Relaxed structures: Mg2SeTe

Films of Mg2SeTe with (110) faces were cut to different thicknesses. Each has the bulk's composition, and bare surfaces. Indices refer to the conventional cell of the ordered crystal (I-42d). The in-plane lattice was held at the bulk's, and all atoms relaxed.

Mg2SeTe (I-42d), relaxed in r2SCAN+D4:
{"group": "I-42d", "cell": {"a": 6.189, "c": 12.324}, "sites": [["Mg", "8d", 0.2228, 0.75, 0.625], ["Se", "4b", 0, 0, 0.5], ["Te", "4a", 0, 0, 0]]}

The (110) surface of Mg2SeTe (I-42d), 4.4 Å film, relaxed in HSE06:
8
Lattice="7.5859 -0.0021 0 -2.4966 7.1633 0 0 0 15.4267" pbc="T T F"
Te 6.101 3.74 6.271
Se 3.591 0.151 6.611
Mg 3.981 2.48 7.432
Mg -0.973 6.16 7.432
Mg 0.188 2.481 7.994
Mg 2.82 6.159 7.995
Se 7.383 0.15 8.815
Te 2.308 3.741 9.155

The (110) surface of Mg2SeTe (I-42d), 4.4 Å film, relaxed in PBEsol:
8
Lattice="7.5592 0 0 -2.4859 7.1387 0 0 0 15.4267" pbc="T T F"
Te 6.044 3.749 6.267
Se 3.579 0.157 6.589
Mg 3.969 2.463 7.484
Mg -0.935 6.124 7.491
Mg 0.189 2.463 7.943
Mg 2.845 6.124 7.936
Se 7.358 0.157 8.838
Te 2.265 3.749 9.159

The (110) surface of Mg2SeTe (I-42d), 4.4 Å film, relaxed in r2SCAN:
8
Lattice="7.5847 -0.0032 0 -2.4973 7.1618 0 0 0 15.4267" pbc="T T F"
Te 6.099 3.738 6.268
Se 3.587 0.152 6.619
Mg 3.983 2.479 7.436
Mg -0.974 6.157 7.434
Mg 0.191 2.48 7.991
Mg 2.818 6.155 7.993
Se 7.379 0.15 8.808
Te 2.307 3.74 9.159

The (110) surface of Mg2SeTe (I-42d), 4.4 Å film, relaxed in r2SCAN+D4:
8
Lattice="7.5578 -0.0026 0 -2.4879 7.1366 0 0 0 15.4267" pbc="T T F"
Te 6.076 3.727 6.26
Se 3.577 0.151 6.607
Mg 3.966 2.471 7.437
Mg -0.968 6.134 7.437
Mg 0.187 2.473 7.99
Mg 2.811 6.133 7.99
Se 7.356 0.149 8.82
Te 2.297 3.728 9.167

The (110) surface of Mg2SeTe (I-42d), 8.8 Å film, relaxed in HSE06:
16
Lattice="7.5859 -0.0021 0 -2.4966 7.1633 0 0 0 19.8056" pbc="T T F"
Te -1.24 3.604 6.375
Se 3.747 0.012 6.506
Mg 3.989 2.433 7.039
Mg -0.946 6.19 7.214
Mg 2.543 6.412 8.555
Mg -0.198 2.688 8.76
Se 7.49 0.069 8.869
Te 2.426 3.655 8.91
Te 3.675 0.074 10.896
Se 6.242 3.651 10.937
Mg -1.446 6.27 11.045
Mg 3.791 2.831 11.25
Mg 0.303 2.608 12.592
Mg 2.741 6.015 12.767
Se 2.499 3.593 13.3
Te 0.008 0.022 13.431

The (110) surface of Mg2SeTe (I-42d), 8.8 Å film, relaxed in PBEsol:
16
Lattice="7.5592 0 0 -2.4859 7.1387 0 0 0 19.8056" pbc="T T F"
Te -1.238 3.592 6.375
Se 3.744 0.009 6.479
Mg 3.979 2.418 7.094
Mg -0.915 6.16 7.262
Mg 2.538 6.393 8.533
Mg -0.212 2.684 8.758
Se 7.458 0.078 8.88
Te 2.403 3.651 8.949
Te 3.646 0.082 10.856
Se 6.215 3.647 10.925
Mg -1.455 6.253 11.048
Mg 3.781 2.824 11.273
Mg 0.328 2.591 12.543
Mg 2.736 5.987 12.711
Se 2.501 3.579 13.327
Te 0.005 0.022 13.43

The (110) surface of Mg2SeTe (I-42d), 8.8 Å film, relaxed in r2SCAN:
16
Lattice="7.5847 -0.0032 0 -2.4973 7.1618 0 0 0 19.8056" pbc="T T F"
Te -1.238 3.602 6.371
Se 3.746 0.01 6.512
Mg 3.987 2.433 7.025
Mg -0.95 6.19 7.207
Mg 2.541 6.412 8.562
Mg -0.198 2.687 8.762
Se 7.49 0.068 8.868
Te 2.427 3.653 8.901
Te 3.676 0.072 10.904
Se 6.241 3.649 10.937
Mg -1.447 6.268 11.044
Mg 3.79 2.831 11.244
Mg 0.299 2.609 12.598
Mg 2.739 6.014 12.78
Se 2.498 3.591 13.293
Te 0.01 0.021 13.435

The (110) surface of Mg2SeTe (I-42d), 8.8 Å film, relaxed in r2SCAN+D4:
16
Lattice="7.5578 -0.0026 0 -2.4879 7.1366 0 0 0 19.8056" pbc="T T F"
Te -1.23 3.587 6.371
Se 3.736 0.008 6.509
Mg 3.97 2.428 7.027
Mg -0.947 6.169 7.21
Mg 2.533 6.39 8.56
Mg -0.199 2.678 8.763
Se 7.463 0.068 8.872
Te 2.419 3.64 8.908
Te 3.663 0.072 10.897
Se 6.219 3.636 10.933
Mg -1.443 6.246 11.042
Mg 3.777 2.822 11.246
Mg 0.297 2.601 12.596
Mg 2.726 5.996 12.779
Se 2.492 3.577 13.297
Te 0.014 0.018 13.434

The (110) surface of Mg2SeTe (I-42d), 13.1 Å film, relaxed in HSE06:
24
Lattice="7.5859 -0.0021 0 -2.4966 7.1633 0 0 0 24.1845" pbc="T T F"
Te -1.189 3.561 6.37
Se 1.295 7.153 6.523
Mg 4.03 2.417 7.025
Mg -0.916 6.16 7.157
Mg 2.567 6.399 8.593
Se 7.524 0.044 8.808
Mg -0.157 2.658 8.779
Te 2.452 3.642 8.883
Te 3.726 0.044 10.948
Se 6.268 3.625 10.926
Mg -1.392 6.229 10.926
Mg 3.807 2.826 11.187
Mg 0.014 2.827 12.998
Te 7.519 0.043 13.236
Se 2.475 3.626 13.258
Mg 2.401 6.228 13.259
Te 6.245 3.641 15.301
Se 3.731 0.045 15.376
Mg 3.636 2.657 15.406
Mg -1.226 6.4 15.592
Mg 2.877 6.159 17.028
Mg 0.237 2.418 17.16
Se 5.087 7.152 17.661
Te 2.604 3.56 17.814

The (110) surface of Mg2SeTe (I-42d), 13.1 Å film, relaxed in PBEsol:
24
Lattice="7.5592 0 0 -2.4859 7.1387 0 0 0 24.1845" pbc="T T F"
Te -1.178 3.542 6.374
Se 1.306 7.123 6.51
Mg 4.022 2.403 7.075
Mg -0.886 6.125 7.208
Mg 2.562 6.383 8.588
Se 7.496 0.05 8.828
Mg -0.167 2.65 8.783
Te 2.431 3.637 8.914
Te 3.707 0.05 10.935
Se 6.239 3.619 10.921
Mg -1.395 6.213 10.941
Mg 3.791 2.822 11.204
Mg 0.012 2.822 12.981
Te 7.487 0.05 13.25
Mg 2.385 6.213 13.243
Se 2.46 3.619 13.264
Te 6.21 3.637 15.271
Se 3.716 0.05 15.357
Mg 3.612 2.65 15.402
Mg -1.217 6.383 15.596
Mg 2.893 6.125 16.977
Mg 0.243 2.403 17.109
Se -2.474 7.123 17.674
Te 2.602 3.542 17.811

The (110) surface of Mg2SeTe (I-42d), 13.1 Å film, relaxed in r2SCAN:
24
Lattice="7.5847 -0.0032 0 -2.4973 7.1618 0 0 0 24.1845" pbc="T T F"
Te -1.189 3.56 6.367
Se 1.291 7.152 6.531
Mg 4.027 2.418 7.018
Mg -0.921 6.16 7.149
Mg 2.566 6.398 8.598
Se 7.522 0.042 8.805
Mg -0.157 2.656 8.779
Te 2.453 3.64 8.884
Se 6.268 3.622 10.925
Mg -1.392 6.225 10.92
Te 3.726 0.043 10.955
Mg 3.809 2.826 11.189
Mg 0.017 2.827 12.995
Te 7.519 0.041 13.23
Se 2.476 3.624 13.259
Mg 2.401 6.224 13.265
Te 6.245 3.638 15.301
Se 3.73 0.044 15.379
Mg 3.636 2.654 15.405
Mg -1.227 6.4 15.587
Mg 2.871 6.159 17.036
Mg 0.234 2.419 17.166
Se 5.084 7.151 17.654
Te 2.603 3.558 17.818

The (110) surface of Mg2SeTe (I-42d), 13.1 Å film, relaxed in r2SCAN+D4:
24
Lattice="7.5578 -0.0026 0 -2.4879 7.1366 0 0 0 24.1845" pbc="T T F"
Te -1.18 3.544 6.372
Se 1.291 7.125 6.535
Mg 4.008 2.413 7.026
Mg -0.919 6.139 7.156
Mg 2.555 6.378 8.605
Se 7.496 0.043 8.815
Mg -0.158 2.647 8.786
Te 2.444 3.627 8.898
Se 6.247 3.61 10.926
Mg -1.386 6.204 10.923
Te 3.714 0.043 10.958
Mg 3.797 2.816 11.196
Mg 0.018 2.817 12.989
Te 7.493 0.042 13.227
Se 2.468 3.611 13.258
Mg 2.392 6.202 13.261
Te 6.223 3.626 15.287
Se 3.717 0.044 15.369
Mg 3.621 2.646 15.399
Mg -1.223 6.379 15.579
Mg 2.859 6.138 17.028
Mg 0.229 2.414 17.158
Se 5.07 7.124 17.649
Te 2.598 3.542 17.812

The (110) surface of Mg2SeTe (I-42d), 17.5 Å film, relaxed in HSE06:
32
Lattice="7.5859 -0.0021 0 -2.4966 7.1633 0 0 0 28.5634" pbc="T T F"
Te -1.166 3.549 6.371
Se 1.315 7.137 6.515
Mg 4.049 2.403 7.001
Mg -0.897 6.15 7.151
Mg 2.586 6.389 8.589
Se 7.543 0.033 8.805
Mg -0.141 2.647 8.785
Te 2.47 3.629 8.854
Se 6.288 3.614 10.937
Mg -1.368 6.218 10.919
Te 3.751 0.024 10.951
Mg 3.826 2.808 11.146
Mg 0.023 2.823 13.026
Te 7.524 0.042 13.218
Se 2.485 3.617 13.204
Mg 2.425 6.208 13.278
Mg 3.673 2.627 15.286
Te 6.275 3.624 15.345
Se 3.734 0.035 15.359
Mg -1.226 6.405 15.537
Mg 2.578 6.39 17.417
Se 7.536 0.032 17.626
Mg -0.119 2.636 17.644
Te 2.503 3.606 17.612
Te 3.718 0.047 19.71
Se 6.295 3.614 19.758
Mg -1.389 6.229 19.779
Mg 3.834 2.807 19.974
Mg 0.351 2.568 21.412
Mg 2.801 5.984 21.562
Se 2.564 3.555 22.048
Te -2.414 7.131 22.192

The (110) surface of Mg2SeTe (I-42d), 17.5 Å film, relaxed in PBEsol:
32
Lattice="7.5592 0 0 -2.4859 7.1387 0 0 0 28.5634" pbc="T T F"
Te -1.152 3.528 6.384
Se 1.33 7.105 6.507
Mg 4.043 2.387 7.058
Mg -0.865 6.115 7.207
Mg 2.582 6.371 8.592
Se 7.517 0.037 8.828
Mg -0.151 2.639 8.8
Te 2.45 3.623 8.889
Te 3.735 0.027 10.945
Se 6.261 3.607 10.944
Mg -1.369 6.2 10.936
Mg 3.811 2.802 11.169
Mg 0.02 2.819 13.023
Te 7.491 0.05 13.229
Se 2.472 3.609 13.217
Mg 2.41 6.191 13.271
Se 3.715 0.039 15.346
Mg 3.653 2.622 15.293
Te 6.248 3.619 15.335
Mg -1.223 6.388 15.541
Mg 2.568 6.371 17.395
Se 7.504 0.038 17.62
Mg -0.126 2.631 17.627
Te 2.492 3.596 17.618
Te 3.693 0.053 19.674
Se 6.274 3.607 19.735
Mg -1.394 6.208 19.763
Mg 3.825 2.802 19.972
Mg 0.378 2.546 21.356
Mg 2.8 5.956 21.506
Se 2.573 3.535 22.056
Te -2.395 7.098 22.179

The (110) surface of Mg2SeTe (I-42d), 17.5 Å film, relaxed in r2SCAN:
32
Lattice="7.5847 -0.0032 0 -2.4973 7.1618 0 0 0 28.5634" pbc="T T F"
Te -1.166 3.548 6.368
Se 1.312 7.135 6.523
Mg 4.046 2.403 6.994
Mg -0.903 6.151 7.146
Mg 2.584 6.388 8.595
Se 7.541 0.031 8.805
Mg -0.141 2.646 8.786
Te 2.47 3.627 8.853
Se 6.288 3.612 10.937
Mg -1.369 6.215 10.917
Te 3.751 0.023 10.958
Mg 3.827 2.808 11.147
Mg 0.024 2.824 13.025
Te 7.524 0.041 13.218
Se 2.486 3.614 13.203
Mg 2.424 6.204 13.283
Mg 3.673 2.623 15.281
Te 6.275 3.622 15.345
Se 3.734 0.033 15.361
Mg -1.225 6.404 15.539
Mg 2.579 6.388 17.417
Se 7.536 0.031 17.626
Mg -0.12 2.634 17.646
Te 2.503 3.604 17.606
Te 3.719 0.046 19.71
Se 6.293 3.612 19.758
Mg -1.39 6.226 19.777
Mg 3.832 2.807 19.968
Mg 0.346 2.57 21.417
Mg 2.797 5.984 21.569
Se 2.561 3.554 22.041
Te -2.415 7.129 22.195

The (110) surface of Mg2SeTe (I-42d), 17.5 Å film, relaxed in r2SCAN+D4:
32
Lattice="7.5578 -0.0026 0 -2.4879 7.1366 0 0 0 28.5634" pbc="T T F"
Te -1.158 3.532 6.382
Se 1.311 7.109 6.534
Mg 4.027 2.398 7.009
Mg -0.901 6.13 7.161
Mg 2.573 6.368 8.609
Se 7.514 0.032 8.823
Mg -0.143 2.637 8.801
Te 2.461 3.615 8.874
Se 6.267 3.6 10.946
Mg -1.364 6.193 10.928
Te 3.738 0.023 10.967
Mg 3.815 2.798 11.159
Mg 0.025 2.814 13.027
Te 7.498 0.041 13.223
Se 2.478 3.602 13.208
Mg 2.417 6.182 13.285
Mg 3.661 2.613 15.279
Te 6.254 3.609 15.34
Se 3.722 0.033 15.356
Mg -1.219 6.382 15.537
Mg 2.571 6.366 17.404
Se 7.511 0.031 17.617
Mg -0.12 2.625 17.635
Te 2.495 3.591 17.596
Te 3.705 0.047 19.689
Se 6.27 3.6 19.741
Mg -1.387 6.205 19.763
Mg 3.817 2.799 19.954
Mg 0.343 2.562 21.402
Mg 2.783 5.966 21.554
Se 2.555 3.541 22.029
Te -2.402 7.101 22.181
